Relaxed structures: TaAs

Biaxial strain was applied to TaAs in the (001) plane. Positive strain is tensile. The atoms and the rest of the lattice relaxed, so that the only stress is the imposed one.

TaAs (I41md), relaxed in LDA (Quantum ESPRESSO):
{"group": "I4_1md", "cell": {"a": 3.409, "c": 11.537}, "sites": [["As", "4a", 0, 0, 0.9177], ["Ta", "4a", 0, 0, 0.4997]]}

TaAs (I41md), -0.75% biaxial strain in the (001) plane, relaxed in LDA (Quantum ESPRESSO):
{"group": "I4_1md", "cell": {"a": 3.383, "c": 11.633}, "sites": [["As", "4a", 0, 0, 0.9173], ["Ta", "4a", 0, 0, 0.5001]]}

TaAs (I41md), -0.75% biaxial strain in the (001) plane, relaxed in PBE (VASP):
{"group": "I4_1md", "cell": {"a": 3.438, "c": 11.858}, "sites": [["As", "4a", 0, 0, 0.9171], ["Ta", "4a", 0, 0, 0.5003]]}

TaAs (I41md), -1.5% biaxial strain in the (001) plane, relaxed in LDA (Quantum ESPRESSO):
{"group": "I4_1md", "cell": {"a": 3.358, "c": 11.737}, "sites": [["As", "4a", 0, 0, 0.9168], ["Ta", "4a", 0, 0, 0.5006]]}

TaAs (I41md), -1.5% biaxial strain in the (001) plane, relaxed in PBE (VASP):
{"group": "I4_1md", "cell": {"a": 3.412, "c": 11.954}, "sites": [["As", "4a", 0, 0, 0.9168], ["Ta", "4a", 0, 0, 0.5006]]}

TaAs (I41md), -2.25% biaxial strain in the (001) plane, relaxed in LDA (Quantum ESPRESSO):
{"group": "I4_1md", "cell": {"a": 3.332, "c": 11.826}, "sites": [["As", "4a", 0, 0, 0.9164], ["Ta", "4a", 0, 0, 0.501]]}

TaAs (I41md), -2.25% biaxial strain in the (001) plane, relaxed in PBE (VASP):
{"group": "I4_1md", "cell": {"a": 3.386, "c": 12.047}, "sites": [["As", "4a", 0, 0, 0.9164], ["Ta", "4a", 0, 0, 0.501]]}

TaAs (I41md), -2.25% biaxial strain in the (001) plane, relaxed in r2SCAN (VASP):
{"group": "I4_1md", "cell": {"a": 3.365, "c": 12.018}, "sites": [["As", "4a", 0, 0, 0.9163], ["Ta", "4a", 0, 0, 0.5011]]}

TaAs (I41md), -2.25% biaxial strain in the (001) plane, other dimensions held, relaxed in LDA (Quantum ESPRESSO):
{"group": "I4_1md", "cell": {"a": 3.332, "c": 11.537}, "sites": [["As", "4a", 0, 0, 0.9171], ["Ta", "4a", 0, 0, 0.5003]]}

TaAs (I41md), -2.25% biaxial strain in the (001) plane, other dimensions held, relaxed in PBE (VASP):
{"group": "I4_1md", "cell": {"a": 3.386, "c": 11.759}, "sites": [["As", "4a", 0, 0, 0.917], ["Ta", "4a", 0, 0, 0.5004]]}
